Mo2Se3Te (Pmn21)

The starting structure is that of MoSe2 (P6_3/mmc), with 1/4 of the Se replaced by Te in one ordered arrangement.

VASP relaxed the cell in PBE+D3(BJ), with PBE PAW potentials (Se, Mo_sv, Te), a 500 eV cutoff, Gaussian smearing of 0.1 eV. That geometry also served for the hybrid HSE06 (VASP) and r2SCAN+rVV10 (VASP).

Computing times, on virtual CPUs of a shared server
Method | k-points | One run
PBE+D3(BJ) (VASP) | 10×3×6 | 3.4 min on 4 CPUs
r2SCAN+rVV10 (VASP) | 10×3×6 | 6.2 min on 8 CPUs
HSE06 (VASP) | 5×2×3 | 10 min on 16 CPUs
One run is the wall time to compute the 12-atom cell from scratch, at fixed geometry with those k-points, plus any analysis of its bands, orbitals and charges, which differs between methods.

Spin-orbit coupling is left out of the properties listed below, though the crystal holds Te.

data_Mo2Se3Te
_symmetry_space_group_name_H-M 'Pmn21'
_symmetry_Int_Tables_number 31
_cell_length_a 3.331
_cell_length_b 13.098
_cell_length_c 5.757
_cell_angle_alpha 90
_cell_angle_beta 90
_cell_angle_gamma 90
loop_
_atom_site_label
_atom_site_fract_x
_atom_site_fract_y
_atom_site_fract_z
Se1 0 0.8734 0.6647
Se2 0 0.6255 0.3344
Se3 0 0.1268 0.6685
Mo1 0 0.0007 0.3331
Mo2 0 0.4995 0.6667
Te1 0 0.3551 0.3327

Property | Method and value
Band gap (eV) | PBE+D3(BJ) gives 0.71, HSE06 gives 1.18, r2SCAN+rVV10 gives 0.81
Formation energy (eV/atom) | PBE+D3(BJ) gives −0.564
Volume per atom (Å³) | PBE+D3(BJ) gives 20.93
Harmonic-mean hole mass (m_e) | PBE+D3(BJ) gives 1.04

In PBE+D3(BJ) the gap is indirect; the valence edge is mainly Mo d; the conduction edge is mainly Mo d.